Crystal record: TiNbCN (R-3m)

The starting structure is that of TiN (Fm-3m), with 1/2 of the N replaced by C and 1/2 of the Ti replaced by Nb in one ordered arrangement.

r2SCAN: meta-GGA DFT, gave the structure
PBEsol: plane-wave DFT, relaxed for itself

Computing times, on virtual CPUs of a shared AMD EPYC server
Method | k-points | One run
r2SCAN | 14×14×14 | 1.7 min on 1 CPU
PBEsol | 14×14×14 | 75 s on 1 CPU
r2SCAN+SOC | 14×14×14 | 2.7 min on 2 CPUs
HSE06 | 11×11×11 | 36 s on 12 CPUs
HISS+SOC | 11×11×11 | 3.2 min on 16 CPUs
One run is the wall time to compute the 8-atom cell from scratch, at fixed geometry with those k-points, plus any analysis of its bands, orbitals and charges, which differs between methods.

The formation energy's elemental references include diamond-cubic C. The resistivity is only the part that phonons cause in a perfect, ordered crystal, by the Boltzmann equation with harmonic phonons and no thermal expansion. In tests, half of 74 compounds measured 1.1 to 2 times r2SCAN's value, or 1.2 to 2.1 times PBEsol's, in part from their defects. A quarter measured more, carbides often several times as much, and a few about a third less than was computed. The mean over directions is the inverse of the mean conductivity, and is near a polycrystal's value.

The crystal is trigonal (R-3m). Its primitive cell in POSCAR format:
TiNbCN
1.0
3.0862 0 0
-1.5431 -2.6727 0
0 1.7818 -10.134
C N Ti Nb
2 2 2 2
Direct
0.5 0 0.5
0 0 0
0.7478 0.4955 0.2433
0.2522 0.5045 0.7567
0.3728 0.7456 0.1183
0.6272 0.2544 0.8817
0.1258 0.2516 0.3774
0.8742 0.7484 0.6226

Property | r2SCAN | PBEsol
Formation energy (eV/atom) | −1.235 | −1.190
Volume per atom (Å³) | 10.45 | 10.22
Resistivity from phonons at 300 K (mean over directions), in μΩ cm | 30.8 | 24.1
Bulk modulus (GPa) | n/a | 298

It has no band gap in r2SCAN, and the states at the Fermi level are mainly Ti d and Nb d. It has none in HSE06 or HISS+SOC either.

At 0 K, r2SCAN finds no imaginary vibration in a supercell of 1000 atoms.